VMoNiGa2 (Cmce)

The starting structure is that of V2GaSn2 (Cmce), with Ga replaced by Ni, Sn replaced by Ga, and the V on one of its sites replaced by Mo.

Method
VASP relaxed the atoms and the lattice in PBE, with PBE PAW potentials (V_pv, Ni_pv, Ga_d, Mo_pv), a 520 eV cutoff, Gaussian smearing of 0.1 eV and 5×5×5 k-points along the computed cell's own vectors. The spins are collinear and spin–orbit coupling is left out, so no moment has an orbital part. An atom's moment is the part within a sphere round it, so the atoms' moments needn't add up to the cell's.

Computing times, on virtual CPUs of a shared Intel Xeon server
Method | k-points | Work | Runs | Total CPU time
PBE (VASP) | 5×5×5 | 1 cell of 20 atoms, relaxed | 5 | 7.5 h
A total includes any relaxation, mostly from another method's geometry, and further runs for band edges, spin states, other properties or references, whose cells and meshes can differ.

A machine-learned potential finds that the relaxed structure, once disturbed, distorts and gains about 60 meV per atom or more. The atoms moved far, or the cell changed much in shape, as it relaxed. So its bonds may not be those of the starting structure. The PBE formation energy is against the pure elements, each relaxed by the same method, and has no fitted corrections. In a test on known compounds, such values lay typically 0.05 eV per atom from measured enthalpies, and over 0.18 in one case of ten. It doesn't show whether the crystal is stable against other compounds.

Structure
The crystal is orthorhombic, Cmce (No. 64), with a = 5.382 Å, b = 20.822 Å, c = 5.171 Å. These and the sites are of the conventional cell, and the computed one has 20 atoms.

Element | Site | Position | Spin moment in PBE (μB)
V | 8e | 1/4, 0.3174, 1/4 | 0.00
Ni | 8e | 1/4, 0.0030, 1/4 | 0.00
Ga | 8f | 0, 0.2051, 0.2303 | 0.00
Ga | 8f | 0, 0.0864, 0.4691 | 0.00
Mo | 8f | 0, 0.4086, 0.4618 | 0.00

Results
Property | Method and value
Net spin moment of the 20-atom cell | PBE gives 0.00 μB
Formation energy | PBE gives −0.024 eV/atom
Volume | PBE gives 14.49 Å³ per atom

In PBE the state given has no atom with a moment of 0.1 μB or more, and no gap or one of under 0.1 eV. Its spins started with sizes of 2.5 μB on V and 1.5 μB on Ni. The crystal was first relaxed from a start with parallel spins, and two other patterns of signs were then tried at that geometry. Both ended with much the same moments as the first. An order that wasn't tried may lie lower. The relaxation kept the symmetry of the atoms and their starting spins. Any distortions of under 0.02 Å were then averaged out.